Computed properties of NaSrBi (P-62m)

The starting structure is a calculated one, made by putting other elements into a structure from the Materials Project or the Crystallography Open Database and relaxing it with the learned potential PET-OMat.

The geometry is from HSE06 (our DFT code, 420 eV cutoff) under symmetry constraints. Single-point runs followed with LAK (VASP). Values from r2SCAN (our DFT code) and the machine-learned potential PET-OMAD-S follow a separate relaxation.

Computing times, on virtual CPUs of a shared AMD EPYC server
Method | k-points | One run
HSE06 (our DFT code) | 4×4×5 | 43 s on 4 CPUs
HSE06 (VASP) | 2×2×3 | not given
r2SCAN (our DFT code) | 4×4×5 | 44 s on 1 CPU
LAK (VASP) | 4×4×5 | not given
TASK (VASP) | 4×4×5 | not given
sX-LDA (VASP) | 2×2×3 | not given
G0W0@PBE (VASP) | 3×3×4 | not given
PET-OMAD-S | n/a | under 1 s on 1 CPU
One run is the wall time to compute the 9-atom cell from scratch, at fixed geometry with those k-points, plus any analysis of its bands, orbitals and charges, which differs between methods. Semilocal runs correct the energies, forces and stresses of HSE06 (VASP) and sX-LDA (VASP) for a coarse k-mesh, and a single run's time leaves them out.

Spin-orbit coupling is left out of the properties listed below, though the crystal holds Bi.

The crystal is hexagonal (P-62m). Its primitive cell in fractional coordinates:
a, b, c = 8.393, 8.393, 4.952 Å; α, β, γ = 90°, 90°, 120°
Na 0.2407 0 0
Na 0.7593 0.7593 0
Na 0 0.2407 0
Sr 0.5824 0 0.5
Sr 0.4176 0.4176 0.5
Sr 0 0.5824 0.5
Bi 0 0 0.5
Bi 0.3333 0.6667 0
Bi 0.6667 0.3333 0

Band gap (eV): HSE06 gives 0.73, r2SCAN gives 0.80, LAK gives 0.55
Formation energy (eV/atom): HSE06 gives −0.858, r2SCAN gives −0.919, PET-OMAD-S gives −0.762
Volume per atom (Å³): HSE06 gives 33.57, r2SCAN gives 33.55, PET-OMAD-S gives 32.56
Bulk modulus (GPa): PET-OMAD-S gives 26
Harmonic-mean electron mass (m_e): r2SCAN gives 0.083, LAK gives 0.062
Harmonic-mean hole mass (m_e): r2SCAN gives 0.20, LAK gives 0.15

In HSE06 the gap is direct; the valence edge is mainly Bi p; the conduction edge is mainly Bi s and Sr s. TASK in the program VASP disagrees on the band gap, giving 1.84 eV. PBEsol+D3(BJ) in the program VASP disagrees on the band gap, giving 0.18 eV.

At 0 K, PBEsol in our DFT code finds no imaginary vibration at the zone centre.